Relaxed structures: CsSb2Se4

Biaxial strain was applied to CsSb2Se4 in the (001) plane. Positive strain is tensile. Indices refer to the conventional cell of the ordered crystal (P-1). The atoms and the rest of the lattice relaxed, so that the only stress is the imposed one.

CsSb2Se4 (P-1), +1% biaxial strain in the (001) plane, relaxed in PBEsol (VASP):
{"group": "P-1", "cell": {"a": 6.525, "b": 7.162, "c": 9.582, "alpha": 80.13, "beta": 84.67, "gamma": 73.78}, "sites": [["Cs", "2i", 0.3284, 0.3155, 0.9428], ["Sb", "2i", 0.0576, 0.9001, 0.3438], ["Sb", "2i", 0.3411, 0.3123, 0.4701], ["Se", "2i", 0.1045, 0.9083, 0.9116], ["Se", "2i", 0.1698, 0.5695, 0.2418], ["Se", "2i", 0.2798, 0.653, 0.6153], ["Se", "2i", 0.4084, 0.0166, 0.297]]}

CsSb2Se4 (P-1), +2% biaxial strain in the (001) plane, relaxed in PBEsol (VASP):
{"group": "P-1", "cell": {"a": 6.587, "b": 7.232, "c": 9.504, "alpha": 80.11, "beta": 84.5, "gamma": 73.76}, "sites": [["Cs", "2i", 0.3271, 0.3131, 0.9427], ["Sb", "2i", 0.0599, 0.8999, 0.3454], ["Sb", "2i", 0.3416, 0.3141, 0.4701], ["Se", "2i", 0.1039, 0.9095, 0.9105], ["Se", "2i", 0.1706, 0.5721, 0.2419], ["Se", "2i", 0.2822, 0.6537, 0.6166], ["Se", "2i", 0.4058, 0.0182, 0.2977]]}

CsSb2Se4 (P-1), +3% biaxial strain in the (001) plane, relaxed in PBEsol (VASP):
{"group": "P-1", "cell": {"a": 6.652, "b": 7.303, "c": 9.433, "alpha": 80.1, "beta": 84.4, "gamma": 73.77}, "sites": [["Cs", "2i", 0.3253, 0.3109, 0.9424], ["Sb", "2i", 0.0627, 0.8993, 0.3468], ["Sb", "2i", 0.3423, 0.3159, 0.4697], ["Se", "2i", 0.1031, 0.9111, 0.9095], ["Se", "2i", 0.1722, 0.5745, 0.2418], ["Se", "2i", 0.2847, 0.6546, 0.6177], ["Se", "2i", 0.4035, 0.0199, 0.2983]]}

CsSb2Se4 (P-1), +3% biaxial strain in the (001) plane, other dimensions held, relaxed in PBEsol (VASP):
{"group": "P-1", "cell": {"a": 6.654, "b": 7.303, "c": 9.679, "alpha": 79.83, "beta": 84.67, "gamma": 73.78}, "sites": [["Cs", "2i", 0.3218, 0.3141, 0.9397], ["Sb", "2i", 0.0673, 0.8997, 0.3433], ["Sb", "2i", 0.3444, 0.3158, 0.4661], ["Se", "2i", 0.1006, 0.9143, 0.9102], ["Se", "2i", 0.18, 0.5751, 0.2416], ["Se", "2i", 0.2812, 0.6549, 0.6115], ["Se", "2i", 0.4073, 0.0214, 0.2978]]}
